Relaxed structures: Sn2GeSi

One point defect at a time was put into Sn2GeSi: Ge vacancy; Si-on-Ge antisite; Ge interstitial. The perfect cell has 32 atoms. Its lattice was held, and the atoms relaxed.

A neutral Ge vacancy in Sn2GeSi (Ama2), 32-atom cell, relaxed in r2SCAN:
31
Lattice="0 0 -8.6265 -8.5487 6.0818 4.3133 8.5487 6.0818 4.3133" pbc="T T T"
Sn 1.069 1.722 -4.076
Sn -1.074 3.654 -4.034
Sn 3.211 3.654 -4.034
Sn -1.033 5.075 -1.61
Sn 3.17 5.075 -1.61
Sn -5.855 5.691 -1.614
Sn 7.992 5.691 -1.614
Sn -3.22 6.839 -1.616
Sn 5.357 6.839 -1.616
Sn 1.069 6.904 -1.61
Ge -5.383 3.984 0.461
Sn -1.03 9.902 0.494
Sn 3.167 9.902 0.494
Sn 1.069 1.938 0.632
Ge -1.006 3.719 0.64
Ge 3.143 3.719 0.64
Ge -3.148 8.256 0.602
Ge 1.069 8.261 0.624
Ge 5.285 8.256 0.602
Si -1.088 5.35 2.512
Si 3.225 5.35 2.512
Si -3.226 6.72 2.539
Si 1.069 6.711 2.547
Si 5.364 6.72 2.539
Si -5.358 5.304 2.557
Si -7.48 6.605 2.618
Sn -3.145 8.401 4.661
Sn 1.069 8.41 4.662
Sn 5.282 8.401 4.661
Ge -1.028 10.066 4.775
Si -1.054 11.385 6.871

A neutral Ge vacancy in Sn2GeSi (Ama2), 32-atom cell, relaxed in PBEsol:
31
Lattice="0 0 -8.6015 -8.5172 6.0631 4.3007 8.5172 6.0631 4.3007" pbc="T T T"
Sn 1.065 1.7 -4.083
Sn -1.062 3.636 -4.03
Sn 3.191 3.636 -4.03
Sn -5.354 3.821 -3.804
Sn -1.003 5.029 -1.595
Sn 3.132 5.029 -1.595
Sn -5.843 5.722 -1.635
Sn 7.972 5.722 -1.635
Sn -3.18 6.803 -1.612
Sn 5.309 6.803 -1.612
Sn 1.065 6.906 -1.61
Ge -5.356 3.996 0.431
Sn -1.034 9.884 0.497
Ge -3.136 8.225 0.604
Ge 1.065 8.246 0.635
Ge 5.265 8.225 0.604
Sn 1.065 1.884 0.68
Ge -0.99 3.687 0.666
Ge 3.119 3.687 0.666
Si -5.339 5.289 2.544
Si -1.085 5.341 2.512
Si 3.214 5.341 2.512
Si -3.221 6.692 2.536
Si 1.065 6.686 2.546
Si 5.35 6.692 2.536
Si -7.453 6.586 2.617
Sn -3.127 8.372 4.644
Sn 1.065 8.402 4.63
Sn 5.256 8.372 4.644
Ge -1.032 10.06 4.732
Si -1.049 11.352 6.845

A neutral Si-on-Ge antisite in Sn2GeSi (Ama2), 32-atom cell, relaxed in r2SCAN:
32
Lattice="0 0 -8.6265 -8.5487 6.0818 4.3133 8.5487 6.0818 4.3133" pbc="T T T"
Sn 1.069 0.859 -5.832
Sn -1.042 3.732 -3.871
Sn 3.179 3.732 -3.871
Si 1.069 2.192 -3.655
Sn -1.064 5.236 -1.549
Sn 3.201 5.236 -1.549
Sn -5.348 5.255 -1.544
Sn -3.198 6.916 -1.547
Sn 1.069 6.918 -1.545
Sn 5.336 6.916 -1.547
Sn -3.206 2.322 0.438
Sn 1.069 2.322 0.44
Sn -1.066 9.852 0.437
Sn 3.203 9.852 0.437
Ge -5.342 3.885 0.653
Ge -1.068 3.883 0.658
Ge 3.205 3.883 0.658
Ge -3.203 8.281 0.655
Ge 1.069 8.281 0.656
Ge 5.34 8.281 0.655
Si -5.344 5.407 2.6
Si -1.063 5.391 2.615
Si 3.2 5.391 2.615
Si 7.481 5.407 2.6
Si -7.48 6.786 2.582
Si -3.201 6.762 2.609
Si 1.069 6.763 2.61
Si 5.338 6.762 2.609
Sn -1.064 11.337 2.769
Sn -3.206 8.404 4.751
Sn 1.069 8.405 4.752
Ge -1.069 9.967 4.966

A neutral Si-on-Ge antisite in Sn2GeSi (Ama2), 32-atom cell, relaxed in PBEsol:
32
Lattice="0 0 -8.6015 -8.5172 6.0631 4.3007 8.5172 6.0631 4.3007" pbc="T T T"
Sn 1.065 0.865 -5.814
Sn -1.036 3.722 -3.869
Sn 3.166 3.722 -3.869
Si 1.065 2.186 -3.637
Sn -5.329 5.232 -1.541
Sn -1.059 5.211 -1.546
Sn 3.188 5.211 -1.546
Sn -3.185 6.901 -1.543
Sn 1.065 6.905 -1.541
Sn 5.315 6.901 -1.543
Sn -3.194 2.311 0.427
Sn 1.065 2.31 0.429
Sn -1.062 9.827 0.425
Sn 3.191 9.827 0.425
Ge -5.322 3.873 0.658
Ge -1.064 3.871 0.665
Ge 3.193 3.871 0.665
Ge -3.19 8.256 0.661
Ge 1.065 8.257 0.663
Ge 5.32 8.256 0.661
Si -5.324 5.399 2.594
Si -1.059 5.381 2.611
Si 3.188 5.381 2.611
Si 7.454 5.399 2.594
Si -3.188 6.735 2.603
Si 1.065 6.735 2.606
Si 5.317 6.735 2.603
Si -7.453 6.761 2.575
Sn -1.059 11.295 2.76
Sn -3.194 8.374 4.728
Sn 1.065 8.375 4.729
Ge -1.066 9.936 4.959

A neutral Ge interstitial in Sn2GeSi (Ama2), 32-atom cell, relaxed in r2SCAN:
33
Lattice="0 0 -8.6265 -8.5487 6.0818 4.3133 8.5487 6.0818 4.3133" pbc="T T T"
Ge 1.069 2.206 -4.433
Sn -1.041 3.856 -3.818
Sn 3.178 3.856 -3.818
Sn -7.48 6.572 -2.951
Sn 1.069 2.753 -1.604
Sn -5.423 5.366 -1.527
Sn -3.199 6.919 -1.406
Sn 1.069 6.939 -1.386
Sn 5.337 6.919 -1.406
Sn -1.044 5.204 -1.317
Sn 3.181 5.204 -1.317
Sn -3.13 2.414 0.608
Sn -1.193 9.712 0.619
Sn 3.33 9.712 0.619
Ge -5.34 3.931 0.683
Ge -3.346 8.243 0.821
Ge 5.484 8.243 0.821
Ge 1.069 8.314 0.816
Ge -1.067 4.074 1.058
Ge 3.204 4.074 1.058
Ge 1.069 3.051 1.786
Si -5.298 5.195 2.769
Si -3.378 6.833 2.812
Si 5.515 6.833 2.812
Si 1.069 6.876 2.795
Sn -0.988 11.448 2.787
Si -1.198 5.675 2.863
Si 3.336 5.675 2.863
Si -7.48 6.184 3.097
Sn -3.281 8.495 4.921
Sn 1.069 8.453 4.915
Ge -1.072 10.013 4.997
Si -1.113 11.277 7.083

A neutral Ge interstitial in Sn2GeSi (Ama2), 32-atom cell, relaxed in PBEsol:
33
Lattice="0 0 -8.6015 -8.5172 6.0631 4.3007 8.5172 6.0631 4.3007" pbc="T T T"
Ge 1.065 2.024 -4.424
Sn -1.002 3.77 -3.835
Sn 3.131 3.77 -3.835
Sn -7.453 6.592 -3.066
Sn 1.065 2.817 -1.534
Sn -5.46 5.437 -1.479
Sn 7.589 5.437 -1.479
Sn -3.175 6.925 -1.4
Sn 1.065 6.919 -1.371
Sn 5.304 6.925 -1.4
Sn -1.05 5.168 -1.345
Sn 3.179 5.168 -1.345
Sn -3.111 2.408 0.583
Ge -5.319 3.913 0.676
Sn -1.171 9.729 0.661
Sn 3.301 9.729 0.661
Ge 1.065 8.293 0.839
Ge -3.305 8.222 0.85
Ge 5.434 8.222 0.85
Ge -1.062 4.064 1.046
Ge 3.191 4.064 1.046
Ge 1.065 3.071 1.83
Si -5.275 5.172 2.764
Si -3.365 6.787 2.817
Si 1.065 6.82 2.794
Si 5.494 6.787 2.817
Si -1.187 5.644 2.871
Si 3.316 5.644 2.871
Si -7.453 6.195 2.956
Sn 1.065 8.411 4.895
Sn -3.277 8.471 4.884
Ge -1.069 9.976 4.976
Si -1.113 11.236 7.065
